Relaxed structures from a DFT study of Ge on As's site in As2Te3 (C2/m)

They can include metastable forms and reference structures, such as a clean host or a free molecule. Learned potentials proposed many of the starting structures, and made any amorphous part.

A periodic cell (As19GeTe30, charge -1), relaxed in HSE06:
50
Lattice="-0.8559 0 9.9521 7.3066 -10.0542 0.0239 7.3066 10.0542 0.0239" pbc="T T T"
Te 5.357 -6.037 0.347
Te 5.361 6.039 0.347
Te 5.413 -2.034 0.359
Te 12.665 -0.001 0.392
Te 5.414 2.032 0.358
As 10.188 -4.059 1.44
As 2.914 -1.969 1.371
As 10.178 0.001 1.413
As 2.912 1.966 1.368
As 10.184 4.056 1.441
Te 7.469 -0.002 2.73
Te 7.517 -8.035 2.756
Te 7.501 -4.05 2.756
Te 7.498 4.049 2.755
Te 7.515 8.035 2.754
Te 3.676 -4.044 3.373
Te 10.94 -2.005 3.385
Te 3.668 -0.002 3.373
Te 10.937 2.004 3.386
Te 3.681 4.041 3.373
As 8.54 -6.05 4.238
As 8.483 -2.01 4.201
As 1.203 -0.002 4.186
As 8.48 2.007 4.199
As 8.535 6.049 4.238
As 5.253 -6.039 5.791
As 5.261 -2.036 5.783
As 12.553 0 5.814
As 5.263 2.035 5.782
As 5.249 6.038 5.789
Te 10.104 -4.01 6.637
Te 2.797 -2.045 6.566
Te 10.087 0.001 6.605
Te 2.799 2.046 6.567
Te 10.106 4.008 6.637
Te 6.287 -0.002 7.219
Te 6.256 -8.05 7.257
Te 6.257 -4.037 7.262
Te 6.258 4.036 7.26
Te 6.255 8.049 7.254
Ge 3.62 -0.001 8.503
As 3.579 -4.003 8.587
As 10.848 -2.019 8.599
As 10.847 2.018 8.6
As 3.581 4 8.588
Te 8.392 -6.058 9.649
Te 8.366 -2.022 9.649
Te 8.364 2.019 9.646
Te 8.39 6.056 9.649
Te 1.059 -0.001 9.664

A periodic cell (As19GeTe30, charge +1), relaxed in DD-RSH-CAM:
50
Lattice="-0.8559 0 9.9521 7.3066 -10.0542 0.0239 7.3066 10.0542 0.0239" pbc="T T T"
Te 5.379 -6.053 0.364
Te 5.381 6.09 0.363
Te 5.681 -2.232 0.534
Te 12.71 0.019 0.502
Te 5.679 2.259 0.523
As 10.034 -3.864 1.403
As 3.046 -2.081 1.428
As 3.043 2.098 1.419
As 10.037 3.911 1.411
As 10.145 0.024 1.484
Te 7.417 0.019 2.57
Te 7.518 -4.058 2.735
Te 7.509 4.096 2.738
Te 7.71 -8.024 2.807
Te 7.713 8.051 2.81
Te 3.845 -4.035 3.399
Te 3.846 0.013 3.353
Te 3.849 4.072 3.407
Te 10.822 -1.965 3.452
Te 10.823 2.004 3.454
As 8.301 -1.966 4.154
As 8.299 2.007 4.151
As 1.39 0.015 4.279
As 8.75 -6.23 4.509
As 8.752 6.254 4.508
As 4.872 2.225 5.42
As 4.885 -2.164 5.462
As 5.296 -6.096 5.716
As 5.28 6.136 5.707
As 12.774 0.019 5.846
Te 2.457 -2.088 6.46
Te 2.458 2.117 6.452
Te 10.28 0.018 6.596
Te 10.116 -3.912 6.654
Te 10.13 3.949 6.65
Te 6.172 -3.981 7.022
Te 6.164 4.019 7.001
Te 5.632 0.017 7.107
Te 6.359 -8.013 7.329
Te 6.353 8.044 7.324
As 3.552 -4.255 8.522
As 3.55 4.292 8.521
As 10.959 -1.905 8.652
As 10.959 1.941 8.653
Ge 4.221 0.01 9.269
Te 1.629 0.019 9.411
Te 8.39 -1.94 9.591
Te 8.392 1.978 9.593
Te 8.395 -5.971 9.691
Te 8.395 6.002 9.684

A periodic cell (As19GeTe30, net moment 1 μB), relaxed in DD-RSH-CAM:
50
Lattice="-0.8559 0 9.9521 7.3066 -10.0542 0.0239 7.3066 10.0542 0.0239" pbc="T T T"
Te 5.382 -6.04 0.363
Te 5.415 -2.011 0.359
Te 12.664 0.003 0.381
Te 5.417 2.011 0.363
Te 5.386 6.037 0.359
As 10.174 -4.032 1.437
As 2.886 -2 1.392
As 10.158 -0.005 1.425
As 2.884 1.991 1.383
As 10.167 4.034 1.435
Te 7.516 -8.037 2.73
Te 7.482 -4.042 2.731
Te 7.471 -0.003 2.73
Te 7.48 4.036 2.731
Te 7.514 8.036 2.731
Te 3.678 -4.026 3.375
Te 10.938 -2.02 3.406
Te 3.651 -0.001 3.383
Te 10.927 2.018 3.407
Te 3.681 4.019 3.371
As 8.518 -6.046 4.239
As 8.464 -2.023 4.215
As 1.177 -0.001 4.206
As 8.454 2.015 4.217
As 8.516 6.043 4.238
As 5.264 -2.037 5.742
As 5.268 2.036 5.747
As 5.272 -6.038 5.782
As 12.568 0 5.797
As 5.27 6.037 5.776
Te 10.106 -4.028 6.632
Te 2.798 -2.016 6.597
Te 10.1 -0.002 6.62
Te 2.799 2.015 6.594
Te 10.105 4.028 6.629
Te 6.241 -0.005 7.219
Te 6.259 -8.052 7.269
Te 6.274 -4.02 7.263
Te 6.277 4.024 7.262
Te 6.259 8.048 7.266
Ge 3.575 0.001 8.545
As 3.595 -4.035 8.59
As 10.871 -2.011 8.597
As 10.869 2.013 8.594
As 3.601 4.026 8.587
Te 8.38 -6.036 9.641
Te 8.359 -2.017 9.641
Te 8.358 2.009 9.648
Te 8.37 6.034 9.636
Te 1.031 -0.007 9.653

A periodic cell (As19GeTe30, charge -1), relaxed in DD-RSH-CAM:
50
Lattice="-0.8559 0 9.9521 7.3066 -10.0542 0.0239 7.3066 10.0542 0.0239" pbc="T T T"
Te 5.368 -6.036 0.355
Te 5.427 -2.028 0.367
Te 12.678 0 0.401
Te 5.427 2.026 0.366
Te 5.371 6.038 0.356
As 10.172 -4.055 1.442
As 2.902 -1.974 1.377
As 10.164 0.001 1.418
As 2.9 1.97 1.374
As 10.168 4.052 1.442
Te 7.464 -0.002 2.728
Te 7.513 8.035 2.749
Te 7.515 -8.035 2.751
Te 7.495 -4.051 2.755
Te 7.492 4.05 2.753
Te 3.689 -4.039 3.376
Te 10.95 -2.006 3.392
Te 3.675 -0.001 3.381
Te 10.946 2.005 3.393
Te 3.694 4.036 3.377
As 8.481 -2.011 4.216
As 1.199 -0.002 4.201
As 8.477 2.007 4.214
As 8.542 -6.054 4.253
As 8.537 6.052 4.252
As 5.256 -6.038 5.777
As 5.262 -2.036 5.77
As 12.553 0 5.8
As 5.264 2.036 5.769
As 5.251 6.037 5.774
Te 10.095 -4.012 6.63
Te 2.784 -2.039 6.564
Te 10.075 0 6.597
Te 2.787 2.039 6.564
Te 10.098 4.011 6.629
Te 6.295 -0.002 7.22
Te 6.26 -8.051 7.259
Te 6.262 -4.036 7.264
Te 6.263 4.036 7.262
Te 6.259 8.049 7.255
Ge 3.632 -0.001 8.506
As 3.591 -4.007 8.582
As 10.862 -2.017 8.597
As 10.861 2.016 8.597
As 3.593 4.005 8.583
Te 8.38 -6.056 9.64
Te 8.353 -2.021 9.64
Te 1.048 -0.001 9.649
Te 8.351 2.018 9.639
Te 8.377 6.054 9.639
